Orthorhombic Cd3CoSe4 from first principles

Cd3CoSe4 was derived from Cd3MnS4 (Amm2; itself made from CdS by substitution) by replacing Mn by Co, then replacing S by Se.

We optimised the atoms and lattice with plane-wave PBE in VASP, keeping the symmetry. We then ran RPBE (GPAW) on the result. For comparison we relaxed it with the machine-learned potential PET-OMat-S.

Computing times, on virtual CPUs of a shared server
Method | k-points | One run
PBE (VASP) | 6×4×4 | not given
RPBE (GPAW) | 6×4×4 | 4.9 min on 2 CPUs
PET-OMat-S | n/a | under 1 s on 1 CPU
One run is the wall time to compute the 8-atom cell from scratch, at fixed geometry with those k-points, plus any analysis of its bands, orbitals and charges, which differs between methods.

The spins were started parallel, and another order may lie lower.

The crystal is orthorhombic (Amm2). Its primitive cell in POSCAR format:
Cd3CoSe4
1.0
4.2666 0 0
0 4.2766 6.0483
0 -4.2766 6.0483
Se Co Cd
4 1 3
Direct
0.5 0.3743 0.3743
0 0.3492 0.8833
0 0.8833 0.3492
0.5 0.8909 0.8909
0 0 0
0.5 0.9957 0.5047
0.5 0.5047 0.9957
0 0.5019 0.5019

Cd has 4 Se at 2.63 to 2.70 Å; Co has 4 Se at 2.44 to 2.51 Å.

Property | PBE | PET-OMat-S | RPBE
Band gap (eV) | 0.19 | n/a | 0.34
Formation energy (eV/atom) | −0.420 | −0.422 | n/a
Spin moment per atom (μB) | 0.38 | n/a | 0.37
Volume per atom (Å³) | 27.59 | 27.60 | n/a
Bulk modulus (GPa) | n/a | 46 | n/a

The PBE gap is so narrow that the bands may be crossed or inverted.

At 0 K, PET-OMat-S finds no imaginary vibration in a supercell of 16 atoms.